Crystal record: Sn3Si5 (Cmm2)

This crystal was built from Ge3Si5 (Cmm2; itself made from Si by substitution) by replacing Ge by Sn.

How was it computed?
Structure relaxed by r2SCAN in the program VASP. Also run on that structure: the hybrid HSEsol (VASP). Relaxed separately: PBEsol (GPAW).

Computing times, on virtual CPUs of a shared Intel Xeon server
Method | k-points | One run
r2SCAN (VASP) | 6×6×6 | not given
r2SCAN (GPAW) | 6×6×6 | 3.6 min on 8 CPUs
PBEsol (GPAW) | 6×6×6 | 2.9 min on 2 CPUs
SCAN (VASP) | 6×6×6 | not given
HSEsol (VASP) | 4×4×4 | not given
One run is the wall time to compute the 8-atom cell from scratch, at fixed geometry with those k-points, plus any analysis of its bands, orbitals and charges, which differs between methods.

The hardness isn't simulated, but is estimated as 0.151 times the shear modulus, by Teter's empirical rule. In tests on known covalent crystals, that was typically within 20% of the measured hardness, and at times 50% off. It leaves out the hardening of real samples by alloying, dopants and other defects.

Where are the atoms?
The crystal is orthorhombic (Cmm2). Its primitive cell in POSCAR format:
Sn3Si5
1.0
4.1476 -4.1092 0
4.1476 4.1092 0
0 0 5.8927
Si Sn
5 3
Direct
0 0.5 0.2271
0.5 0 0.2271
0.2619 0.2619 0.0097
0.5 0.5 0.7742
0.7381 0.7381 0.0097
0.2597 0.7403 0.4884
0.7403 0.2597 0.4884
0 0 0.7755

What does the calculation predict?
Band gap (eV): r2SCAN gives 0.02, HSEsol gives 0.25, PBEsol gives 0.00
Formation energy (eV/atom): r2SCAN gives 0.160, PBEsol gives 0.139
Volume per atom (Å³): r2SCAN gives 25.11, PBEsol gives 24.89
Bulk modulus (GPa): PBEsol gives 68
Vickers hardness estimate (GPa): PBEsol gives 5.9
Shear modulus (GPa): PBEsol gives 39

The r2SCAN gap is so narrow that the bands may be crossed or inverted. The tight-binding model GFN1-xTB disagrees on the Vickers hardness estimate, giving 3.5 GPa.

What is known of its stability?
At 0 K, PBEsol finds no imaginary vibration at the zone centre. In r2SCAN it is unstable against its elements.